Tetragonal ReMn3Zn4 from first principles

The starting structure is that of MnZn (Pm-3m), with 1/4 of the Mn replaced by Re in one ordered arrangement.

PBEsol: plane-wave DFT (VASP), gave the structure
MACE-MPA-0: machine-learned potential, relaxed for itself

Computing times, on virtual CPUs of a shared server
Method | k-points | One run
PBEsol (VASP) | 6×6×13 | 3.7 min on 4 CPUs
MACE-MPA-0 | n/a | under 1 s on 1 CPU
One run is the wall time to compute the 8-atom cell from scratch, at fixed geometry with those k-points, plus any analysis of its bands, orbitals and charges, which differs between methods.

A machine-learned potential finds that this structure, once disturbed, distorts and gains at least 39 meV per atom. The density of states is a broadened average over interpolated bands, and can be 20% or more from the value at the Fermi level itself. The formation energy's elemental references include antiferromagnetic fcc Mn. Bulk ReMn3Zn4 was computed with parallel spins. At its relaxed geometry under PBEsol, one antiparallel start ends within 15 meV per magnetic atom, so the true order is left open.

The crystal is tetragonal (P4/mmm). Its primitive cell in JSON:
{"lattice_angstrom": [[6.1859, 0.0, 0.0], [0.0, 6.1859, 0.0], [0.0, 0.0, 2.7532]], "species": ["Mn", "Mn", "Mn", "Zn", "Zn", "Zn", "Zn", "Re"], "fractional": [[0.0, 0.5, 0.0], [0.0, 0.0, 0.0], [0.5, 0.0, 0.0], [0.2433, 0.7567, 0.5], [0.2433, 0.2433, 0.5], [0.7567, 0.7567, 0.5], [0.7567, 0.2433, 0.5], [0.5, 0.5, 0.0]]}

Formation energy (eV/atom): PBEsol gives 0.205, MACE-MPA-0 gives 0.145
Spin moment per atom (μB): PBEsol gives 1.20
Volume per atom (Å³): PBEsol gives 13.17, MACE-MPA-0 gives 13.87
Density of states at E_F (states/eV per atom): PBEsol gives 0.56

It has no band gap in PBEsol, and the states at the Fermi level are mainly Mn d.

At 0 K, MACE-MPA-0 finds it unstable against strain. In PBEsol it is unstable against its elements.